Crystal record: CoAlSi (P21/m)

The starting structure is a calculated one from the Alexandria database (agm001013165).

How was it computed?
The geometry is from r2SCAN (our DFT code, 500 eV cutoff) under symmetry constraints. Values from the hybrid HSE06 (our DFT code) and PBEsol (our DFT code) follow a separate relaxation.

Computing times, on virtual CPUs of a shared AMD EPYC server
Method | k-points | One run
r2SCAN (our DFT code) | 9×10×9 | 77 s on 1 CPU
PBEsol (our DFT code) | 9×10×9 | 57 s on 1 CPU
MS-B86bl (VASP) | 9×10×9 | not given
LAK (VASP) | 9×10×9 | not given
HSE06 (our DFT code) | 7×8×7 | 68 s on 2 CPUs
HSE03 (our DFT code) | 7×8×7 | 78 s on 2 CPUs
PBEsol+DMFT (w2dynamics) | 10×8×8 | not given
One run is the wall time to compute the 6-atom cell from scratch, at fixed geometry with those k-points, plus any analysis of its bands, orbitals and charges, which differs between methods. DMFT's k-points and times are for primitive cells, which can have fewer atoms, and one run covers its bands and all the iterations of its loop.

The properties listed below are for a state with no moment on Co. HSE06 tends to make a metal's bands too wide and its moments too large, so a GGA is often nearer to measurement. The density of states is a broadened average over interpolated bands, and can be 20% or more from the value at the Fermi level itself. The k-mesh alone can make changes of about 3% in the density of states, so its trend here is hardly resolved.

Where are the atoms?
The crystal is monoclinic (P21/m). Its primitive cell in fractional coordinates:
a, b, c = 4.537, 3.866, 4.837 Å; α, β, γ = 90°, 108.66°, 90°
Al 0.1484 0.75 0.8983
Al 0.8516 0.25 0.1017
Si 0.6211 0.75 0.3998
Si 0.3789 0.25 0.6002
Co 0.1215 0.75 0.3873
Co 0.8785 0.25 0.6127

What does the calculation predict?
Formation energy (eV/atom): r2SCAN gives −0.378, HSE06 gives −0.286, PBEsol gives −0.503
Volume per atom (Å³): r2SCAN gives 13.40, HSE06 gives 13.24, PBEsol gives 13.34
Bulk modulus (GPa): HSE06 gives 159, PBEsol gives 153
Density of states at E_F (states/eV per atom): r2SCAN gives 0.45, HSE06 gives 0.36, PBEsol gives 0.48
Shear modulus (GPa): HSE06 gives 88, PBEsol gives 83
Debye temperature from elasticity (K): HSE06 gives 603, PBEsol gives 586

It has no band gap in r2SCAN. It has none in HSE06 or HSE03 either. Dynamical mean-field theory (PBEsol+DMFT in w2dynamics; U = 7.3 eV and J = 0.88 eV on Co d) describes the paramagnet at 600 K. Such results depend on U and J. The paramagnet is a Fermi liquid. It has a mass enhancement of 1.2 and no large unscreened d moment.

What is known of its stability?
At 0 K, r2SCAN finds no imaginary vibration at the zone centre.